Crystal record: Zn12SeSTe10 (P1)

This crystal was derived from Zn6SeTe5 (C2; itself made from ZnTe by substitution) by replacing 50% of the Se by S in an ordered pattern.

How was it computed?
VASP relaxed the cell in r2SCAN, with PBE PAW potentials (S, Zn, Se, Te), a 450 eV cutoff, Gaussian smearing of 0.02 eV. That geometry also served for the hybrid HSE06@PBE (GPAW).

Computing times, on virtual CPUs of a shared server
Method | k-points | One run
r2SCAN (VASP) | 3×3×2 | not given
r2SCAN (GPAW) | 3×3×2 | 63 min on 8 CPUs
HSE06@PBE (GPAW) | 2×2×1 | 2.3 min on 8 CPUs
One run is the wall time to compute the 24-atom cell from scratch, at fixed geometry with those k-points, plus any analysis of its bands, orbitals and charges, which differs between methods.

Spin-orbit coupling is left out of the properties listed below, though the crystal holds Te. The formation energy's elemental references include the S8 molecule.

What does the calculation predict?
Property | r2SCAN | HSE06@PBE
Band gap (eV) | 1.69 | 2.01
Formation energy (eV/atom) | −0.608 | n/a
Volume per atom (Å³) | 27.18 | n/a
Harmonic-mean electron mass (m_e) | 0.122 | n/a

In r2SCAN the gap is direct in this ordered cell; the valence edge is mainly Te p; the conduction edge is mainly Zn s and Te s. PBEsol in the program VASP disagrees on the band gap, giving 1.13 eV.

What is known of its stability?
At 0 K, the machine-learned potential MACE-MPA-0 finds no imaginary vibration in a supercell of 48 atoms.

Where are the atoms?
The crystal is triclinic (P1). Its primitive cell in extended XYZ format, in Å:
24
Lattice="6.7216 -3.0049 -0.0004 4.0322 3.0042 8.0743 -2.6889 -6.0092 8.075" pbc="T T T"
Zn 4.754 0.122 5.897
Zn 4.712 -5.955 5.967
Zn 8.762 0.042 7.408
Zn 2.034 -2.976 7.387
Zn -0.693 -5.968 8.757
Zn 6.025 -2.974 8.743
Zn 3.326 -5.894 10.263
Zn 3.336 0.052 10.171
Zn 0.834 -3.15 11.506
Zn 3.45 -3.104 3.409
Zn 7.308 -3.091 4.666
Zn 4.546 -3.156 12.715
S 2.688 -4.516 12.113
Se 5.38 -4.522 4.036
Te 4.021 -4.524 8.092
Te 4.041 1.496 8.059
Te 4.046 -1.479 1.409
Te 1.342 -1.518 9.466
Te 5.374 -7.486 10.813
Te 5.353 -1.517 10.81
Te 2.717 -1.482 5.345
Te 6.72 -4.518 13.404
Te 6.713 -1.48 6.683
Te -0.009 -4.521 6.666